Relaxed structures: Zr2Nb2CN

In Zr2Nb2CN, one Nb atom in 8 (next to 4 C and 1 N) was replaced by V or W. All runs used one cell of 24 atoms, in which the atoms and the lattice relaxed.

Zr2Nb2CN (P4mm), relaxed in r2SCAN+D3(BJ)-ATM+SOC:
{"group": "P4mm", "cell": {"a": 3.145, "c": 9.128}, "sites": [["C", "1a", 0, 0, 0.1282], ["N", "1b", 0.5, 0.5, 0.8721], ["Nb", "1a", 0, 0, 0.8878], ["Nb", "1b", 0.5, 0.5, 0.1084], ["Zr", "1a", 0, 0, 0.3794], ["Zr", "1b", 0.5, 0.5, 0.6241]]}

Zr2Nb2CN (P4mm), relaxed in HSE06:
{"group": "P4mm", "cell": {"a": 3.141, "c": 9.093}, "sites": [["C", "1a", 0, 0, 0.1285], ["N", "1b", 0.5, 0.5, 0.8717], ["Nb", "1a", 0, 0, 0.8889], ["Nb", "1b", 0.5, 0.5, 0.1074], ["Zr", "1a", 0, 0, 0.3796], ["Zr", "1b", 0.5, 0.5, 0.6238]]}

Zr2Nb2CN (P4mm), relaxed in HISS:
{"group": "P4mm", "cell": {"a": 3.137, "c": 9.08}, "sites": [["C", "1a", 0, 0, 0.1284], ["N", "1b", 0.5, 0.5, 0.8718], ["Nb", "1a", 0, 0, 0.8894], ["Nb", "1b", 0.5, 0.5, 0.1071], ["Zr", "1a", 0, 0, 0.3794], ["Zr", "1b", 0.5, 0.5, 0.6239]]}

V substituting for Nb (next to 4 C and 1 N) in Zr2Nb2CN (P4mm), 1 in 8, relaxed in r2SCAN:
{"group": "I4mm", "cell": {"a": 6.257, "c": 18.334}, "sites": [["C", "8c", 0.2442, 0.2442, 0.6865], ["N", "2a", 0, 0, 0.3129], ["N", "2a", 0, 0, 0.8116], ["N", "4b", 0, 0.5, 0.3134], ["Nb", "2a", 0, 0, 0.1953], ["Nb", "4b", 0, 0.5, 0.1954], ["Nb", "8c", 0.2458, 0.2458, 0.8052], ["V", "2a", 0, 0, 0.6996], ["Zr", "2a", 0, 0, 0.4364], ["Zr", "2a", 0, 0, 0.9387], ["Zr", "4b", 0, 0.5, 0.4377], ["Zr", "8c", 0.2485, 0.2485, 0.5615]]}

V substituting for Nb (next to 4 C and 1 N) in Zr2Nb2CN (P4mm), 1 in 8, relaxed in PBEsol:
{"group": "I4mm", "cell": {"a": 6.194, "c": 18.205}, "sites": [["C", "8c", 0.2438, 0.2438, 0.6865], ["N", "2a", 0, 0, 0.313], ["N", "2a", 0, 0, 0.8115], ["N", "4b", 0, 0.5, 0.3133], ["Nb", "2a", 0, 0, 0.1948], ["Nb", "4b", 0, 0.5, 0.1952], ["Nb", "8c", 0.2472, 0.2472, 0.8056], ["V", "2a", 0, 0, 0.6997], ["Zr", "2a", 0, 0, 0.4362], ["Zr", "2a", 0, 0, 0.9376], ["Zr", "4b", 0, 0.5, 0.4372], ["Zr", "8c", 0.2486, 0.2486, 0.5619]]}

V substituting for Nb (next to 4 C and 1 N) in Zr2Nb2CN (P4mm), 1 in 8, relaxed in r2SCAN+D3(BJ)-ATM+SOC:
{"group": "I4mm", "cell": {"a": 6.24, "c": 18.285}, "sites": [["C", "8c", 0.2442, 0.2442, 0.6864], ["N", "2a", 0, 0, 0.3128], ["N", "2a", 0, 0, 0.8118], ["N", "4b", 0, 0.5, 0.3134], ["Nb", "2a", 0, 0, 0.1952], ["Nb", "4b", 0, 0.5, 0.1953], ["Nb", "8c", 0.2452, 0.2452, 0.8053], ["V", "2a", 0, 0, 0.6995], ["Zr", "2a", 0, 0, 0.4363], ["Zr", "2a", 0, 0, 0.939], ["Zr", "4b", 0, 0.5, 0.4378], ["Zr", "8c", 0.2483, 0.2483, 0.5614]]}

V substituting for Nb (next to 4 C and 1 N) in Zr2Nb2CN (P4mm), 1 in 8, relaxed in HSE06:
{"group": "I4mm", "cell": {"a": 6.24, "c": 18.198}, "sites": [["C", "8c", 0.2448, 0.2448, 0.6862], ["N", "2a", 0, 0, 0.3116], ["N", "2a", 0, 0, 0.8149], ["N", "4b", 0, 0.5, 0.3136], ["Nb", "2a", 0, 0, 0.1955], ["Nb", "4b", 0, 0.5, 0.1955], ["Nb", "8c", 0.2404, 0.2404, 0.8044], ["V", "2a", 0, 0, 0.7005], ["Zr", "2a", 0, 0, 0.4349], ["Zr", "2a", 0, 0, 0.9416], ["Zr", "4b", 0, 0.5, 0.4381], ["Zr", "8c", 0.2472, 0.2472, 0.5611]]}

V substituting for Nb (next to 4 C and 1 N) in Zr2Nb2CN (P4mm), 1 in 8, relaxed in HISS:
{"group": "I4mm", "cell": {"a": 6.237, "c": 18.158}, "sites": [["C", "8c", 0.2456, 0.2456, 0.6863], ["N", "2a", 0, 0, 0.3109], ["N", "2a", 0, 0, 0.8173], ["N", "4b", 0, 0.5, 0.3136], ["Nb", "2a", 0, 0, 0.1951], ["Nb", "4b", 0, 0.5, 0.1953], ["Nb", "8c", 0.2394, 0.2394, 0.8037], ["V", "2a", 0, 0, 0.7011], ["Zr", "2a", 0, 0, 0.4348], ["Zr", "2a", 0, 0, 0.9426], ["Zr", "4b", 0, 0.5, 0.4383], ["Zr", "8c", 0.2467, 0.2467, 0.561]]}

W substituting for Nb (next to 4 C and 1 N) in Zr2Nb2CN (P4mm), 1 in 8, relaxed in r2SCAN:
{"group": "I4mm", "cell": {"a": 6.271, "c": 18.385}, "sites": [["C", "8c", 0.2471, 0.2471, 0.686], ["N", "2a", 0, 0, 0.3112], ["N", "2a", 0, 0, 0.817], ["N", "4b", 0, 0.5, 0.3136], ["Nb", "2a", 0, 0, 0.1952], ["Nb", "4b", 0, 0.5, 0.196], ["Nb", "8c", 0.2429, 0.2429, 0.8052], ["W", "2a", 0, 0, 0.6971], ["Zr", "2a", 0, 0, 0.4337], ["Zr", "2a", 0, 0, 0.9424], ["Zr", "4b", 0, 0.5, 0.4377], ["Zr", "8c", 0.2466, 0.2466, 0.561]]}

W substituting for Nb (next to 4 C and 1 N) in Zr2Nb2CN (P4mm), 1 in 8, relaxed in PBEsol:
{"group": "I4mm", "cell": {"a": 6.214, "c": 18.235}, "sites": [["C", "8c", 0.2469, 0.2469, 0.686], ["N", "2a", 0, 0, 0.3121], ["N", "2a", 0, 0, 0.8152], ["N", "4b", 0, 0.5, 0.3137], ["Nb", "2a", 0, 0, 0.1946], ["Nb", "4b", 0, 0.5, 0.1958], ["Nb", "8c", 0.2472, 0.2472, 0.8058], ["W", "2a", 0, 0, 0.6972], ["Zr", "2a", 0, 0, 0.435], ["Zr", "2a", 0, 0, 0.9395], ["Zr", "4b", 0, 0.5, 0.4373], ["Zr", "8c", 0.2477, 0.2477, 0.5613]]}

W substituting for Nb (next to 4 C and 1 N) in Zr2Nb2CN (P4mm), 1 in 8, relaxed in r2SCAN+D3(BJ)-ATM+SOC:
{"group": "I4mm", "cell": {"a": 6.256, "c": 18.334}, "sites": [["C", "8c", 0.2471, 0.2471, 0.686], ["N", "2a", 0, 0, 0.3113], ["N", "2a", 0, 0, 0.8169], ["N", "4b", 0, 0.5, 0.3137], ["Nb", "2a", 0, 0, 0.195], ["Nb", "4b", 0, 0.5, 0.1959], ["Nb", "8c", 0.2435, 0.2435, 0.8054], ["W", "2a", 0, 0, 0.697], ["Zr", "2a", 0, 0, 0.4341], ["Zr", "2a", 0, 0, 0.942], ["Zr", "4b", 0, 0.5, 0.4378], ["Zr", "8c", 0.2467, 0.2467, 0.5609]]}

W substituting for Nb (next to 4 C and 1 N) in Zr2Nb2CN (P4mm), 1 in 8, relaxed in HSE06:
{"group": "I4mm", "cell": {"a": 6.249, "c": 18.272}, "sites": [["C", "8c", 0.2474, 0.2474, 0.6859], ["N", "2a", 0, 0, 0.3111], ["N", "2a", 0, 0, 0.8177], ["N", "4b", 0, 0.5, 0.314], ["Nb", "2a", 0, 0, 0.1954], ["Nb", "4b", 0, 0.5, 0.1963], ["Nb", "8c", 0.2416, 0.2416, 0.8048], ["W", "2a", 0, 0, 0.6971], ["Zr", "2a", 0, 0, 0.4334], ["Zr", "2a", 0, 0, 0.9432], ["Zr", "4b", 0, 0.5, 0.4378], ["Zr", "8c", 0.2463, 0.2463, 0.5608]]}

W substituting for Nb (next to 4 C and 1 N) in Zr2Nb2CN (P4mm), 1 in 8, relaxed in HISS:
{"group": "I4mm", "cell": {"a": 6.241, "c": 18.234}, "sites": [["C", "8c", 0.2475, 0.2475, 0.6859], ["N", "2a", 0, 0, 0.3109], ["N", "2a", 0, 0, 0.818], ["N", "4b", 0, 0.5, 0.314], ["Nb", "2a", 0, 0, 0.1953], ["Nb", "4b", 0, 0.5, 0.1964], ["Nb", "8c", 0.2413, 0.2413, 0.8044], ["W", "2a", 0, 0, 0.6974], ["Zr", "2a", 0, 0, 0.4335], ["Zr", "2a", 0, 0, 0.9433], ["Zr", "4b", 0, 0.5, 0.4379], ["Zr", "8c", 0.2464, 0.2464, 0.5609]]}
